Relaxed structures from a DFT study of interstitial P in MgO (Fm-3m)

They can include metastable forms and reference structures, such as a clean host or a free molecule. Learned potentials proposed many of the starting structures, and made any amorphous part.

A periodic cell (Mg80O80P, charge -3), relaxed in r2SCAN:
161
Lattice="-4.204 8.408 8.408 -8.408 8.408 -4.204 -4.204 -8.408 8.408" pbc="T T T"
Mg -8.409 6.294 -2.079
O -6.306 6.284 -2.095
O -8.469 8.343 -2.097
O -4.208 2.086 -0.02
Mg -2.116 2.098 -0.031
O -10.499 4.197 0.009
Mg -8.401 4.199 -0.002
O -6.297 4.191 -0.006
Mg -4.212 4.194 -0.017
Mg -10.489 6.311 0.001
O -8.384 6.291 0.019
Mg -6.3 6.299 0.02
Mg -8.4 8.422 -0.005
O -10.507 6.327 2.041
Mg -2.122 -0.034 2.091
O -10.503 2.097 2.05
Mg -8.371 2.087 2.063
O -6.273 2.094 2.057
Mg -4.2 2.095 2.091
O -2.143 2.107 2.09
Mg -10.506 4.221 2.057
O -8.386 4.201 2.072
Mg -6.284 4.194 2.085
O -4.188 4.202 2.064
Mg -8.389 6.301 2.098
O -6.29 6.288 2.108
Mg -10.504 8.425 2.072
O -8.41 8.394 2.115
Mg -6.311 8.379 2.137
O -10.541 10.518 2.114
Mg -8.442 10.518 2.138
Mg -10.519 12.607 2.113
O -4.206 0.049 2.159
O -10.535 4.295 4.047
O -10.509 -0.066 4.126
Mg -10.502 2.123 4.053
O -8.313 2.062 4.063
O -6.182 4.2 4.106
Mg -10.54 6.363 4.063
O -10.506 8.478 4.11
Mg -6.324 -2.087 4.214
O -4.206 -2.106 4.216
Mg -12.59 0.032 4.217
Mg -8.414 0.015 4.203
O -6.292 -0.002 4.201
Mg -4.204 0.004 4.203
O -2.116 -0.006 4.204
Mg -6.267 2.113 4.175
O -4.185 2.108 4.201
Mg -2.13 2.096 4.216
Mg -8.382 4.167 4.189
Mg -4.174 4.205 4.179
O -2.124 4.208 4.198
O -8.381 6.305 4.17
Mg -6.283 6.271 4.203
O -4.184 6.308 4.198
Mg -12.612 8.382 4.208
Mg -8.421 8.383 4.213
O -6.303 8.376 4.228
O -12.605 10.508 4.219
Mg -10.523 10.503 4.204
O -8.426 10.499 4.23
Mg -12.599 12.605 4.23
O -10.534 12.605 4.241
O -12.587 14.706 4.214
O -10.941 6.56 5.882
O -7.971 4.059 6.068
Mg -10.707 4.536 6.113
Mg -6.322 -4.212 6.298
O -4.223 -4.212 6.259
Mg -8.406 -2.107 6.3
O -6.333 -2.123 6.267
Mg -4.231 -2.106 6.269
Mg -10.508 -0.084 6.308
O -8.334 -0.068 6.298
Mg -6.28 -0.023 6.306
O -4.192 -0.014 6.284
O -6.183 2.027 6.305
Mg -12.756 2.116 6.303
Mg -8.192 2.132 6.255
Mg -4.178 2.075 6.316
P -10.475 2.23 6.337
Mg -6.146 4.196 6.306
O -4.153 4.204 6.311
O -12.767 4.297 6.263
Mg -8.28 6.222 6.291
O -6.218 6.322 6.305
Mg -4.179 6.322 6.31
Mg -12.761 6.366 6.265
Mg -10.538 8.369 6.282
O -8.405 8.381 6.299
Mg -6.298 8.39 6.323
O -12.716 8.484 6.314
Mg -12.625 10.509 6.315
O -10.516 10.49 6.308
Mg -8.422 10.474 6.303
O -12.596 12.6 6.327
Mg -10.517 12.598 6.318
O -8.43 12.598 6.307
O -9.552 5.343 7.26
O -4.275 -6.282 8.31
O -4.349 -2.102 8.264
Mg -8.517 4.187 8.294
O -6.353 -4.21 8.37
Mg -4.242 -4.188 8.358
O -8.42 -2.11 8.399
Mg -6.352 -2.091 8.367
O -6.317 0.003 8.408
Mg -8.432 0.051 8.389
Mg -6.288 2.115 8.43
Mg -12.632 4.17 8.422
O -6.237 4.198 8.429
O -12.655 6.31 8.422
Mg -6.247 6.304 8.45
Mg -12.61 8.386 8.391
O -10.517 8.384 8.408
Mg -8.392 8.381 8.419
O -6.246 8.459 8.4
Mg -14.709 10.505 8.403
O -12.6 10.508 8.409
Mg -10.502 10.477 8.394
O -10.514 -0.07 8.491
O -12.745 2.063 8.496
O -8.314 2.104 8.512
Mg -10.536 6.222 8.522
Mg -10.563 2.133 8.624
O -8.123 6.501 8.688
O -10.757 4.061 8.836
Mg -6.346 -4.183 10.484
Mg -8.418 -2.09 10.499
O -6.373 -2.071 10.495
O -8.414 -0.002 10.532
Mg -6.346 0.033 10.502
Mg -8.404 2.123 10.534
O -6.302 2.122 10.546
Mg -6.329 4.21 10.503
O -14.726 6.294 10.5
Mg -12.627 6.284 10.521
Mg -14.707 8.39 10.487
O -12.61 8.389 10.484
Mg -10.499 8.398 10.513
O -10.523 2.024 10.638
O -12.714 4.204 10.629
O -8.408 4.199 10.584
O -10.525 6.327 10.584
Mg -8.378 6.297 10.561
O -6.239 6.278 10.594
Mg -10.529 4.199 10.662
Mg -6.311 -2.106 12.61
Mg -8.41 -0.007 12.616
O -6.317 -0.002 12.613
Mg -10.527 2.066 12.646
O -8.41 2.091 12.626
Mg -12.647 4.196 12.644
Mg -8.403 4.197 12.621
Mg -14.716 6.296 12.601
O -12.629 6.299 12.622
O -10.531 4.194 12.658
O -8.395 0.002 14.7
O -10.537 2.092 14.693
Mg -8.427 2.098 14.688

A periodic cell (Mg80O80P, charge -1), relaxed in r2SCAN:
161
Lattice="-4.204 8.408 8.408 -8.408 8.408 -4.204 -4.204 -8.408 8.408" pbc="T T T"
O -6.3 6.214 -2.101
Mg -8.449 6.273 -2.119
O -8.5 8.318 -2.122
O -4.209 2.1 -0.023
Mg -2.131 2.095 -0.046
Mg -8.408 4.204 -0.015
O -6.3 4.192 -0.005
Mg -4.201 4.2 -0.01
O -8.409 6.293 -0.011
Mg -6.302 6.268 0.033
Mg -8.406 8.413 -0.034
O -10.495 2.114 2.007
Mg -6.306 0.001 2.11
O -4.212 -0.005 2.091
Mg -2.137 -0.04 2.08
Mg -8.36 2.106 2.062
O -6.28 2.099 2.074
Mg -4.218 2.099 2.085
O -2.191 2.108 2.092
Mg -10.502 4.247 2.054
O -8.396 4.211 2.076
Mg -6.295 4.202 2.096
O -4.202 4.207 2.085
O -10.508 6.328 2.065
Mg -8.404 6.318 2.083
O -6.302 6.286 2.109
Mg -10.51 8.409 2.08
O -8.416 8.414 2.092
Mg -6.303 8.379 2.123
O -10.539 10.507 2.113
Mg -8.446 10.517 2.123
Mg -10.519 12.611 2.098
Mg -10.466 2.143 3.934
O -10.519 -0.09 4.108
O -8.322 2.113 4.124
O -10.496 4.286 4.118
Mg -6.306 -2.091 4.205
O -4.204 -2.105 4.196
Mg -2.107 -2.098 4.18
Mg -12.605 0.007 4.205
Mg -8.427 0.002 4.204
O -6.294 0.004 4.207
Mg -4.206 -0.011 4.191
O -2.119 0 4.189
Mg -6.27 2.107 4.172
O -4.202 2.098 4.196
Mg -2.14 2.102 4.231
Mg -8.374 4.234 4.19
O -6.253 4.207 4.164
Mg -4.197 4.211 4.193
O -2.119 4.206 4.198
O -12.603 6.308 4.191
Mg -10.499 6.34 4.159
Mg -6.298 6.305 4.202
O -4.196 6.303 4.2
O -8.4 6.355 4.157
Mg -12.604 8.401 4.199
O -10.513 8.417 4.19
Mg -8.407 8.414 4.187
O -6.306 8.41 4.199
O -12.606 10.505 4.207
Mg -10.522 10.508 4.2
O -8.424 10.508 4.201
O -10.521 12.601 4.204
P -10.654 1.951 6.152
Mg -8.219 2.047 6.248
Mg -10.569 4.393 6.232
O -8.205 4.402 6.174
Mg -6.296 -4.212 6.295
O -4.198 -4.207 6.28
Mg -8.364 -2.142 6.304
O -6.28 -2.13 6.299
Mg -4.195 -2.112 6.296
Mg -10.463 -0.266 6.347
O -8.323 -0.08 6.313
Mg -6.269 -0.035 6.31
O -4.194 -0.009 6.296
Mg -12.878 2.145 6.338
O -6.249 2.089 6.296
Mg -4.202 2.097 6.307
Mg -6.26 4.241 6.29
O -4.194 4.203 6.299
O -12.687 4.286 6.305
Mg -12.642 6.34 6.305
Mg -8.37 6.349 6.285
Mg -4.198 6.318 6.302
O -10.52 6.362 6.287
O -6.253 6.357 6.295
O -12.607 8.415 6.303
Mg -10.51 8.415 6.297
O -8.409 8.42 6.291
Mg -6.292 8.411 6.297
Mg -12.606 10.509 6.31
O -10.509 10.506 6.298
Mg -8.413 10.506 6.288
O -12.615 12.602 6.3
Mg -10.513 12.588 6.3
O -8.404 12.598 6.299
O -9.708 2.914 7.086
O -4.295 -6.315 8.305
Mg -8.497 4.117 8.307
O -6.316 -4.205 8.393
Mg -4.201 -4.225 8.397
O -8.399 -2.121 8.405
Mg -6.292 -2.109 8.402
Mg -8.379 -0.007 8.432
O -6.258 -0.036 8.411
Mg -6.268 2.09 8.441
Mg -12.623 4.234 8.431
O -6.295 4.196 8.397
Mg -4.211 4.2 8.403
Mg -10.523 6.342 8.44
O -8.419 6.317 8.393
Mg -6.325 6.289 8.389
O -4.209 6.285 8.398
O -12.645 6.351 8.41
Mg -12.613 8.414 8.404
O -10.509 8.418 8.403
Mg -8.413 8.401 8.396
O -6.33 8.405 8.391
Mg -14.7 10.513 8.387
O -12.589 10.512 8.401
Mg -10.499 10.506 8.395
O -10.499 -0.079 8.48
O -12.695 2.115 8.479
O -8.222 1.98 8.593
Mg -10.563 2.065 8.585
O -10.637 4.389 8.6
Mg -6.34 -4.163 10.499
Mg -8.409 -2.099 10.51
O -6.323 -2.085 10.504
O -8.404 -0.031 10.548
Mg -6.308 0.004 10.509
Mg -8.377 2.091 10.544
Mg -10.527 4.241 10.549
O -8.421 4.193 10.518
Mg -6.334 4.193 10.484
O -14.719 6.286 10.485
Mg -12.614 6.31 10.511
Mg -8.425 6.28 10.484
O -6.337 6.278 10.496
Mg -14.714 8.378 10.474
O -12.609 8.415 10.497
O -10.528 2.093 10.557
O -6.257 2.098 10.551
O -12.654 4.21 10.552
O -10.518 6.354 10.556
Mg -6.31 -2.099 12.604
Mg -8.405 -0.008 12.608
O -6.304 0.002 12.606
Mg -10.52 2.1 12.605
O -8.41 2.103 12.606
Mg -12.622 4.204 12.612
O -10.516 4.205 12.615
Mg -8.408 4.208 12.598
O -6.304 4.212 12.595
Mg -14.722 6.275 12.576
O -12.614 6.294 12.615
O -8.401 0.006 14.686
O -10.533 2.1 14.677
Mg -8.434 2.098 14.673

A periodic cell (Mg80O80P, charge +1), relaxed in r2SCAN:
161
Lattice="-4.204 8.408 8.408 -8.408 8.408 -4.204 -4.204 -8.408 8.408" pbc="T T T"
Mg -8.411 6.27 -2.095
O -6.307 6.282 -2.095
O -8.436 8.305 -2.114
Mg -2.164 2.076 -0.05
O -4.223 2.106 -0.004
O -10.505 4.198 0.027
Mg -8.407 4.202 0.026
O -6.318 4.207 0.02
Mg -4.228 4.21 -0.004
Mg -10.511 6.295 0.023
O -8.418 6.29 0.02
Mg -6.31 6.299 0.014
Mg -8.404 8.379 0.011
Mg -2.176 -0.081 2.103
O -4.223 -0.018 2.106
O -10.518 2.089 2.107
Mg -8.404 2.105 2.119
O -6.306 2.117 2.118
Mg -4.226 2.103 2.102
O -2.178 2.076 2.084
Mg -10.533 4.179 2.085
Mg -6.309 4.209 2.119
O -4.221 4.21 2.1
O -10.513 6.277 2.146
Mg -8.419 6.297 2.124
O -6.321 6.305 2.111
Mg -10.509 8.413 2.104
O -8.417 8.407 2.097
Mg -6.312 8.41 2.097
O -10.502 10.514 2.085
Mg -8.407 10.52 2.087
Mg -10.506 12.613 2.092
Mg -6.314 0.039 2.153
O -8.441 4.201 2.157
Mg -10.512 1.952 4.141
Mg -6.307 -2.091 4.231
O -4.196 -2.1 4.226
O -10.516 -0.059 4.182
Mg -8.393 -0.014 4.224
O -6.296 0.011 4.223
Mg -4.205 0.003 4.218
O -2.1 -0.01 4.202
O -8.392 2.104 4.2
Mg -6.289 2.108 4.213
O -4.2 2.103 4.202
Mg -2.115 2.108 4.204
Mg -8.369 4.184 4.249
O -6.287 4.21 4.209
Mg -4.198 4.207 4.199
O -8.428 6.294 4.229
Mg -6.282 6.306 4.189
O -4.201 6.302 4.193
Mg -10.534 6.351 4.242
O -10.506 8.434 4.2
Mg -8.413 8.44 4.183
O -6.318 8.402 4.196
O -12.599 10.518 4.206
Mg -10.508 10.524 4.194
O -8.416 10.521 4.188
Mg -12.593 12.607 4.211
O -10.511 12.61 4.202
O -10.664 4.081 4.308
P -11.366 3.449 5.98
Mg -12.878 1.798 6.221
O -12.826 4.513 6.241
Mg -6.341 -4.205 6.28
O -4.218 -4.211 6.297
Mg -8.398 -2.114 6.314
O -6.295 -2.113 6.314
Mg -4.204 -2.088 6.31
Mg -10.475 -0.085 6.305
O -8.353 -0.051 6.314
Mg -6.288 -0.01 6.316
O -4.19 0.006 6.306
O -10.247 1.879 6.266
Mg -8.308 2.085 6.314
O -6.268 2.101 6.316
Mg -4.189 2.102 6.303
O -8.226 4.236 6.332
Mg -6.236 4.212 6.316
O -4.185 4.203 6.302
O -6.26 6.333 6.301
Mg -4.186 6.298 6.287
Mg -12.625 6.441 6.308
O -10.476 6.493 6.333
Mg -8.248 6.473 6.262
Mg -6.277 8.438 6.29
O -12.614 8.458 6.315
Mg -10.502 8.485 6.315
O -8.383 8.46 6.3
Mg -12.609 10.525 6.317
O -10.51 10.531 6.311
Mg -8.416 10.53 6.291
O -12.604 12.608 6.326
Mg -10.512 12.613 6.313
O -8.422 12.614 6.302
Mg -9.915 4.795 6.879
O -4.335 -6.449 8.282
Mg -4.367 -4.191 8.302
O -12.606 2.109 8.341
O -6.363 -4.207 8.382
O -8.42 -2.102 8.413
Mg -6.324 -2.076 8.416
O -4.206 -2.072 8.392
O -10.514 -0.011 8.409
Mg -8.405 0 8.406
O -6.298 0.014 8.414
Mg -4.201 0.025 8.4
Mg -10.483 2.103 8.397
O -8.375 2.115 8.436
Mg -6.271 2.092 8.424
Mg -12.608 4.241 8.415
O -6.258 4.202 8.445
O -12.6 6.347 8.432
O -8.447 6.269 8.37
Mg -6.292 6.291 8.411
O -4.203 6.281 8.402
Mg -4.227 8.335 8.354
O -14.713 8.417 8.41
Mg -8.421 8.425 8.412
O -6.347 8.364 8.408
Mg -12.626 8.45 8.428
O -10.513 8.461 8.447
Mg -14.716 10.505 8.417
O -12.614 10.526 8.429
Mg -10.515 10.531 8.425
Mg -8.256 4.155 8.581
O -10.441 4.276 8.618
Mg -10.559 6.463 8.578
Mg -6.386 -4.167 10.496
Mg -8.421 -2.083 10.507
O -6.352 -2.041 10.508
O -8.423 0.012 10.511
Mg -6.323 0.023 10.514
O -10.516 2.099 10.509
Mg -8.411 2.088 10.538
O -6.301 2.109 10.527
O -12.619 4.21 10.509
O -14.711 6.296 10.499
Mg -12.627 6.314 10.54
O -6.327 6.279 10.518
Mg -14.715 8.38 10.49
O -12.614 8.417 10.527
Mg -10.512 4.21 10.58
O -8.374 4.203 10.576
Mg -6.272 4.196 10.562
O -10.512 6.346 10.575
Mg -8.42 6.296 10.551
O -6.303 -4.2 12.597
Mg -6.307 -2.093 12.598
Mg -8.41 -0.01 12.601
Mg -10.524 2.098 12.602
O -8.414 2.095 12.617
Mg -12.625 4.206 12.61
O -10.515 4.207 12.621
Mg -8.408 4.2 12.632
Mg -14.713 6.283 12.608
O -12.612 6.298 12.62
O -8.404 -0.032 14.678
O -10.539 2.107 14.68
Mg -8.433 2.07 14.686

A periodic cell (Mg80O80P, charge +3), relaxed in r2SCAN:
161
Lattice="-4.204 8.408 8.408 -8.408 8.408 -4.204 -4.204 -8.408 8.408" pbc="T T T"
O -4.196 4.201 -2.063
O -6.31 6.315 -2.061
O -8.406 8.411 -2.097
Mg -8.411 6.336 -2.042
O -4.179 2.111 0.03
Mg -2.085 2.101 0
Mg -8.414 4.21 0.031
O -6.291 4.207 0.035
Mg -4.192 4.21 0.019
Mg -10.509 6.289 0.007
O -8.404 6.303 0.019
Mg -6.299 6.312 0.026
O -10.505 8.37 -0.006
Mg -8.396 8.382 0.007
Mg -10.498 10.394 0.018
O -4.181 0.015 2.11
Mg -2.091 -0.006 2.101
Mg -6.253 0.052 2.103
O -10.516 2.12 2.097
Mg -8.405 2.13 2.099
O -6.287 2.118 2.115
Mg -4.179 2.118 2.115
Mg -10.514 4.204 2.1
O -8.408 4.205 2.104
Mg -6.309 4.21 2.107
O -10.514 6.283 2.103
Mg -8.402 6.288 2.106
O -6.288 6.302 2.116
Mg -10.512 8.316 2.11
O -8.395 8.372 2.11
Mg -6.297 8.397 2.103
O -10.509 10.312 2.105
Mg -8.42 10.394 2.099
O -2.081 2.14 2.15
O -4.15 4.218 2.154
Mg -11.309 11.812 2.904
O -12.511 10.615 4.101
O -2.113 -4.203 4.215
Mg -6.297 -2.108 4.21
O -4.209 -2.12 4.197
Mg -4.201 -0.058 4.176
O -10.507 -0.042 4.166
Mg -8.418 0.013 4.21
O -6.308 -0.002 4.195
Mg -10.516 2.107 4.198
O -8.429 2.097 4.2
Mg -6.362 2.102 4.176
O -4.178 2.122 4.216
O -10.511 4.199 4.193
Mg -8.42 4.202 4.19
O -6.336 4.202 4.198
Mg -4.31 4.214 4.221
Mg -10.5 6.281 4.2
O -8.403 6.294 4.205
Mg -6.324 6.309 4.196
O -4.154 6.297 4.22
O -10.499 8.348 4.236
Mg -8.375 8.354 4.21
O -6.3 8.409 4.201
O -8.415 10.531 4.186
O -12.591 14.713 4.183
Mg -10.387 10.293 4.425
O -10.51 12.616 4.404
Mg -4.42 1.881 6.185
Mg -6.305 -4.208 6.314
O -4.219 -4.209 6.296
Mg -8.414 -2.105 6.339
O -6.327 -2.118 6.295
Mg -4.213 -2.131 6.3
Mg -6.364 -0.054 6.298
O -4.238 -0.065 6.291
Mg -10.515 0.004 6.322
O -8.43 -0.018 6.301
Mg -12.605 2.088 6.288
O -10.521 2.099 6.305
Mg -8.436 2.089 6.304
O -6.369 2.067 6.293
O -12.599 4.212 6.263
Mg -10.467 4.201 6.256
O -8.418 4.199 6.302
Mg -6.389 4.2 6.307
O -4.397 4.211 6.306
Mg -12.578 6.336 6.258
O -10.497 6.296 6.303
Mg -8.41 6.311 6.301
O -6.336 6.322 6.306
Mg -4.313 6.299 6.297
O -12.602 8.444 6.272
O -8.405 8.421 6.306
Mg -6.31 8.418 6.304
Mg -12.602 10.528 6.34
Mg -10.495 8.365 6.356
O -10.494 10.484 6.374
Mg -8.371 10.509 6.366
O -12.641 12.624 6.37
Mg -10.513 12.609 6.401
Mg -12.423 4.223 8.218
O -4.201 -6.316 8.4
O -6.297 -4.204 8.398
Mg -4.193 -4.207 8.381
O -8.398 -2.097 8.421
Mg -6.3 -2.095 8.387
O -4.201 -2.106 8.395
O -10.515 0.008 8.422
Mg -8.417 0.002 8.411
O -6.29 0.026 8.389
Mg -4.197 -0.032 8.392
O -12.628 2.145 8.429
Mg -10.499 2.088 8.411
O -8.42 2.099 8.412
Mg -6.346 2.112 8.396
O -10.473 4.212 8.404
Mg -8.413 4.207 8.406
O -6.364 4.216 8.437
Mg -10.465 6.333 8.388
O -8.407 6.32 8.409
Mg -6.353 6.344 8.411
O -12.565 6.363 8.359
O -10.489 8.419 8.426
Mg -8.393 8.423 8.418
O -6.293 8.418 8.411
O -14.699 8.462 8.392
Mg -12.577 8.463 8.38
O -12.604 10.526 8.416
Mg -10.491 10.517 8.442
O -14.504 4.418 8.477
Mg -4.418 4.332 8.626
P -14.256 4.667 10.051
O -12.682 4.417 10.304
O -14.506 6.241 10.302
Mg -6.281 -4.187 10.415
Mg -8.411 -2.093 10.499
O -6.286 -2.081 10.464
O -8.4 0.01 10.513
Mg -6.299 0.059 10.457
O -10.554 2.137 10.507
Mg -8.41 2.104 10.509
O -6.286 2.122 10.483
Mg -10.421 4.216 10.502
O -8.407 4.205 10.518
O -10.467 6.318 10.503
Mg -8.388 6.316 10.51
O -6.297 6.305 10.505
Mg -12.422 6.503 10.489
Mg -14.701 8.513 10.493
O -12.602 8.457 10.5
Mg -6.355 4.21 10.564
Mg -6.283 -1.902 12.42
Mg -8.417 0.025 12.607
Mg -10.514 2.108 12.606
O -8.417 2.109 12.603
Mg -6.306 2.13 12.605
O -10.559 4.209 12.576
Mg -8.413 4.202 12.622
O -12.633 6.29 12.567
Mg -16.807 8.408 12.606
Mg -12.628 4.212 12.727
Mg -14.709 6.296 12.728
O -8.37 -0.037 14.703
O -10.504 2.099 14.707
Mg -8.412 2.11 14.707

A periodic cell (Mg80O80P, charge +5), relaxed in r2SCAN:
161
Lattice="-4.204 8.408 8.408 -8.408 8.408 -4.204 -4.204 -8.408 8.408" pbc="T T T"
O -4.211 4.199 -2.07
Mg -8.417 6.303 -2.079
O -6.307 6.305 -2.069
O -8.399 8.387 -2.124
O -4.195 2.098 0.017
Mg -2.1 2.091 -0.031
Mg -8.41 4.22 0.008
O -6.29 4.206 0.017
Mg -4.205 4.196 -0.009
Mg -10.501 6.29 0.002
O -8.405 6.298 -0.001
Mg -6.321 6.297 0.002
Mg -8.397 8.346 -0.008
O -10.504 8.366 -0.005
O -4.177 0.016 2.104
Mg -2.091 -0.026 2.089
Mg -6.21 0.096 2.096
O -10.515 2.144 2.095
O -6.285 2.124 2.11
Mg -4.174 2.121 2.107
O -2.07 2.141 2.14
Mg -8.4 2.164 2.112
Mg -10.507 4.22 2.093
O -8.407 4.212 2.104
Mg -6.327 4.208 2.092
O -4.147 4.223 2.146
O -10.512 6.298 2.102
Mg -8.415 6.29 2.099
O -6.312 6.299 2.103
Mg -10.521 8.345 2.109
O -8.413 8.366 2.107
Mg -6.313 8.379 2.107
Mg -8.407 10.346 2.111
O -10.497 10.444 2.086
Mg -10.85 12.261 2.439
O -12.567 14.696 4.147
O -2.103 -4.196 4.201
O -4.196 -2.11 4.201
O -10.497 -0.035 4.161
O -6.326 -0.013 4.179
Mg -4.196 -0.028 4.198
Mg -2.102 1.939 4.195
Mg -10.515 2.129 4.195
O -8.425 2.116 4.214
Mg -6.33 2.107 4.198
O -4.161 2.137 4.218
O -10.511 4.211 4.196
Mg -8.409 4.213 4.188
O -6.338 4.205 4.203
Mg -4.354 4.197 4.193
Mg -10.501 6.302 4.182
O -8.426 6.305 4.219
Mg -6.363 6.316 4.188
O -4.259 6.294 4.213
O -10.519 8.385 4.225
Mg -8.419 8.38 4.217
O -6.333 8.426 4.201
O -12.588 10.523 4.183
O -8.439 10.55 4.164
Mg -6.221 -2.11 4.289
Mg -8.425 0.091 4.292
Mg -10.505 10.413 4.298
O -10.501 12.625 4.257
Mg -12.617 2.007 6.209
O -12.622 4.214 6.249
Mg -10.424 4.213 6.22
Mg -12.602 6.312 6.156
Mg -6.305 -4.211 6.313
O -4.218 -4.202 6.287
O -6.31 -2.105 6.307
Mg -4.188 -2.111 6.304
Mg -10.515 -0.005 6.331
O -8.422 0.01 6.32
Mg -6.321 -0.01 6.308
O -4.215 -0.015 6.29
Mg -4.293 2.008 6.29
O -10.535 2.115 6.326
Mg -8.407 2.113 6.32
O -6.321 2.093 6.291
O -8.406 4.207 6.31
Mg -6.352 4.196 6.307
O -4.257 4.216 6.283
Mg -8.4 6.314 6.305
O -6.339 6.312 6.297
Mg -4.357 6.313 6.3
O -12.625 8.372 6.348
Mg -10.515 8.387 6.335
O -8.426 8.412 6.314
Mg -6.336 8.42 6.305
Mg -12.606 10.539 6.313
O -10.513 10.493 6.331
Mg -8.409 10.5 6.334
O -12.611 12.62 6.312
Mg -8.407 -2.093 6.352
O -10.555 6.285 6.362
Mg -10.525 12.602 6.363
Mg -12.272 3.855 8.066
Mg -4.189 -4.214 8.35
O -4.2 -6.323 8.38
O -6.298 -4.21 8.374
O -8.402 -2.106 8.406
Mg -6.307 -2.094 8.362
O -4.202 -2.105 8.376
O -10.499 -0.013 8.425
Mg -8.393 -0.011 8.407
O -6.292 0.009 8.395
Mg -4.199 -0.007 8.385
O -12.623 2.038 8.427
Mg -10.422 2.011 8.425
O -8.395 2.093 8.422
Mg -6.307 2.113 8.393
O -10.457 4.215 8.431
Mg -8.361 4.196 8.406
O -6.308 4.208 8.403
Mg -10.356 6.312 8.413
O -8.375 6.311 8.415
Mg -6.314 6.314 8.408
O -10.548 8.368 8.437
Mg -8.378 8.419 8.409
O -6.287 8.412 8.399
Mg -4.199 8.388 8.377
O -14.696 8.476 8.419
Mg -12.602 8.573 8.406
Mg -10.496 10.537 8.418
O -12.607 10.552 8.412
Mg -4.289 4.214 8.491
O -14.54 4.362 8.581
O -12.779 6.131 8.572
P -13.663 5.254 9.458
O -12.784 4.379 10.35
O -14.548 6.146 10.327
Mg -6.301 -4.21 10.355
Mg -8.491 -2.112 10.425
Mg -6.29 0.093 10.423
O -6.283 -2.115 10.46
O -8.388 -0.012 10.535
O -10.553 2.138 10.497
Mg -8.384 2.108 10.515
O -6.289 2.117 10.498
Mg -10.359 4.197 10.52
O -8.375 4.206 10.511
Mg -6.304 4.213 10.525
O -10.454 6.295 10.499
Mg -8.35 6.317 10.524
O -6.288 6.305 10.494
O -12.629 8.471 10.495
Mg -14.723 8.571 10.511
Mg -12.272 6.654 10.849
Mg -6.646 -1.75 12.275
Mg -8.505 0.098 12.616
Mg -10.54 2.124 12.607
O -8.43 2.125 12.603
Mg -6.313 2.165 12.6
O -10.566 4.226 12.566
Mg -8.385 4.208 12.62
O -12.636 6.297 12.664
Mg -12.618 4.199 12.764
Mg -14.725 6.313 12.764
O -8.369 -0.038 14.681
O -10.518 2.099 14.695
Mg -8.421 2.13 14.703
